Relaxed structures: IrCo

A uniaxial stress strained IrCo along [11-20]. Positive strain is tensile. Indices refer to the conventional cell of the ordered crystal (R-3m). On the cubic axes of the simpler crystal in which Co and Ir aren't told apart, [11-20] is of the type <110>. The atoms and the rest of the lattice relaxed, so that the only stress is the imposed one.

IrCo (R-3m), +1.2% uniaxial strain along [11-20], spin-polarized, relaxed in LDA:
{"group": "C2/m", "cell": {"a": 4.507, "b": 2.643, "c": 4.359, "beta": 109.89}, "sites": [["Co", "2a", 0, 0, 0], ["Ir", "2d", 0, 0.5, 0.5]]}

IrCo (R-3m), +2.4% uniaxial strain along [11-20], spin-polarized, relaxed in LDA:
{"group": "C2/m", "cell": {"a": 4.49, "b": 2.675, "c": 4.343, "beta": 109.63}, "sites": [["Co", "2a", 0, 0, 0], ["Ir", "2d", 0, 0.5, 0.5]]}

IrCo (R-3m), +3.6% uniaxial strain along [11-20], spin-polarized, relaxed in LDA:
{"group": "C2/m", "cell": {"a": 4.474, "b": 2.706, "c": 4.326, "beta": 109.37}, "sites": [["Co", "2a", 0, 0, 0], ["Ir", "2d", 0, 0.5, 0.5]]}

IrCo (R-3m), +3.6% uniaxial strain along [11-20], other dimensions held, spin-polarized, relaxed in LDA:
{"group": "C2/m", "cell": {"a": 4.524, "b": 2.706, "c": 4.375, "beta": 110.16}, "sites": [["Co", "2a", 0, 0, 0], ["Ir", "2d", 0, 0.5, 0.5]]}
